Relaxed structures: Sc2AsS

Films of Sc2AsS were cut with (10-10) or (11-20) faces. Each has the bulk's composition, and bare surfaces. Indices refer to the conventional cell of the ordered crystal (R-3m). On the cubic axes of the simpler crystal in which S and As aren't told apart, (10-10) is of the type {211} and (11-20) is of the type {110}. The in-plane lattice was held at the bulk's, and all atoms relaxed.

The (10-10) surface of Sc2AsS (R-3m), 10.8 Å film, relaxed in r2SCAN:
40
Lattice="3.7856 0 0 0 18.4997 0 0 0 22.7159" pbc="T T F"
As 1.893 6.447 6.301
S 1.893 15.529 6.556
Sc 1.893 1.614 6.71
Sc 1.893 10.57 6.726
As 0 12.242 7.341
S 0 3.092 7.515
Sc 0 7.7 7.544
Sc 0 16.816 7.53
Sc 1.893 4.81 8.334
Sc 1.893 13.824 8.455
As 1.893 18.481 8.638
S 1.893 9.229 8.8
As 0 6.177 9.71
S 0 15.398 9.707
Sc 0 1.555 9.767
Sc 0 10.779 9.75
S 1.893 3.109 10.746
As 1.893 12.37 10.773
Sc 1.893 16.941 10.821
Sc 1.893 7.703 10.856
Sc 0 4.631 11.86
Sc 0 13.892 11.895
As 0 18.463 11.943
S 0 9.225 11.969
Sc 1.893 10.778 12.949
Sc 1.893 1.554 12.965
As 1.893 6.156 13.006
S 1.893 15.435 13.009
S 0 3.104 13.916
As 0 12.352 14.078
Sc 0 17.009 14.261
Sc 0 7.523 14.382
Sc 1.893 4.633 15.172
S 1.893 9.241 15.201
Sc 1.893 14.017 15.186
As 1.893 0.091 15.374
Sc 0 1.763 15.99
Sc 0 10.719 16.006
S 0 15.303 16.16
As 0 5.887 16.415

The (10-10) surface of Sc2AsS (R-3m), 10.8 Å film, relaxed in PBEsol:
40
Lattice="3.7395 0 0 0 18.2687 0 0 0 22.7159" pbc="T T F"
As 1.87 6.343 6.353
S 1.87 15.275 6.602
Sc 1.87 1.681 6.766
Sc 1.87 10.435 6.797
As 0 12.09 7.405
S 0 3.107 7.544
Sc 0 7.615 7.635
Sc 0 16.535 7.598
Sc 1.87 4.71 8.451
Sc 1.87 13.642 8.554
As 1.87 18.242 8.613
S 1.87 9.104 8.833
Sc 0 1.553 9.749
As 0 6.116 9.745
S 0 15.181 9.733
Sc 0 10.62 9.813
S 1.87 3.081 10.717
As 1.87 12.203 10.822
Sc 1.87 16.71 10.804
Sc 1.87 7.633 10.883
Sc 0 4.546 11.833
Sc 0 13.738 11.911
As 0 18.244 11.894
S 0 9.099 11.999
Sc 1.87 1.559 12.903
As 1.87 6.063 12.97
Sc 1.87 10.626 12.967
S 1.87 15.267 12.983
S 0 3.075 13.883
As 0 12.206 14.103
Sc 0 16.806 14.162
Sc 0 7.469 14.265
Sc 1.87 4.565 15.081
Sc 1.87 13.912 15.118
S 1.87 9.072 15.172
As 1.87 0.089 15.311
Sc 0 1.744 15.919
Sc 0 10.498 15.95
S 0 15.173 16.114
As 0 5.836 16.363

The (11-20) surface of Sc2AsS (R-3m), 13.1 Å film, relaxed in r2SCAN:
28
Lattice="6.5424 0.0005 0 -2.1909 6.1799 0 0 0 24.2189" pbc="T T F"
As -1.095 3.09 6.218
S 3.271 0 6.47
Sc 1.143 1.604 6.67
Sc 3.208 4.576 6.67
Sc 4.367 1.577 8.201
Sc -0.016 4.603 8.201
As 0 0 8.323
S 2.176 3.09 8.394
S 3.271 0 10.22
Sc 1.108 1.565 10.226
As -1.095 3.09 10.204
Sc 3.243 4.616 10.226
As 0 0 12.109
Sc 4.372 1.544 12.109
S 2.176 3.09 12.109
Sc -0.02 4.636 12.109
S 3.271 0 13.999
Sc 1.108 1.565 13.993
As -1.095 3.09 14.015
Sc 3.243 4.616 13.993
S 2.176 3.09 15.825
As 0 0 15.896
Sc 4.367 1.577 16.018
Sc -0.016 4.603 16.018
Sc 1.143 1.604 17.549
Sc 3.208 4.576 17.549
S 3.271 0 17.749
As -1.095 3.09 18.001

The (11-20) surface of Sc2AsS (R-3m), 13.1 Å film, relaxed in PBEsol:
28
Lattice="6.461 -0.0001 0 -2.1643 6.1048 0 0 0 24.2189" pbc="T T F"
As -1.082 3.052 6.278
S 3.23 0 6.514
Sc 1.131 1.568 6.729
Sc 3.165 4.536 6.729
Sc 4.292 1.552 8.269
Sc 0.004 4.553 8.269
As 0 0 8.39
S 2.148 3.052 8.428
S 3.23 0 10.23
As -1.082 3.052 10.23
Sc 1.113 1.554 10.257
Sc 3.183 4.55 10.257
As 0 0 12.109
Sc 4.297 1.519 12.109
S 2.148 3.052 12.109
Sc 0 4.586 12.109
S 3.23 0 13.989
Sc 1.113 1.554 13.962
As -1.082 3.052 13.989
Sc 3.183 4.55 13.962
As 0 0 15.829
S 2.148 3.052 15.791
Sc 4.292 1.552 15.95
Sc 0.004 4.553 15.95
Sc 1.131 1.568 17.489
Sc 3.165 4.536 17.489
S 3.23 0 17.705
As -1.082 3.052 17.94
